Relaxed structures: WS2

In strained WS2, one S atom in 16 was replaced by Cl or As. All runs used one cell of 24 atoms, in which the atoms and the lattice normal to the strained plane relaxed.

WS2 (P63/mmc), under +3% of biaxial strain in the (0001) plane, relaxed in PBE+D3(BJ) (GPAW):
{"group": "P6_3/mmc", "cell": {"a": 3.248, "c": 12.011}, "sites": [["S", "4f", "1/3", "2/3", 0.1216], ["W", "2d", "1/3", "2/3", 0.75]]}

Cl substituting for S in WS2 (P63/mmc), under +3% of biaxial strain in the (0001) plane, 1 in 16, relaxed in PBE+D3(BJ) (GPAW):
{"group": "P3m1", "cell": {"a": 6.496, "c": 12.014}, "sites": [["Cl", "1a", 0, 0, 0.6137], ["S", "1a", 0, 0, 0.8747], ["S", "1c", "2/3", "1/3", 0.1213], ["S", "1c", "2/3", "1/3", 0.3785], ["S", "3d", 0.0018, 0.5009, 0.8802], ["S", "3d", 0.1666, 0.3331, 0.1214], ["S", "3d", 0.1668, 0.3335, 0.3783], ["S", "3d", 0.5005, 0.001, 0.6224], ["W", "1a", 0, 0, 0.2499], ["W", "1c", "2/3", "1/3", 0.7511], ["W", "3d", 0.1714, 0.3427, 0.7514], ["W", "3d", 0.5001, 0.0002, 0.2498]]}

As substituting for S in WS2 (P63/mmc), under +3% of biaxial strain in the (0001) plane, 1 in 16, relaxed in PBE+D3(BJ) (GPAW):
{"group": "P3m1", "cell": {"a": 6.496, "c": 11.934}, "sites": [["As", "1a", 0, 0, 0.6075], ["S", "1a", 0, 0, 0.8776], ["S", "1c", "2/3", "1/3", 0.1217], ["S", "1c", "2/3", "1/3", 0.3799], ["S", "3d", 0.0007, 0.5003, 0.6224], ["S", "3d", 0.1661, 0.3322, 0.3797], ["S", "3d", 0.1669, 0.3338, 0.1213], ["S", "3d", 0.5015, 0.0031, 0.8794], ["W", "1a", 0, 0, 0.2501], ["W", "1c", "2/3", "1/3", 0.7498], ["W", "3d", 0.0001, 0.5001, 0.2509], ["W", "3d", 0.1676, 0.3353, 0.7508]]}
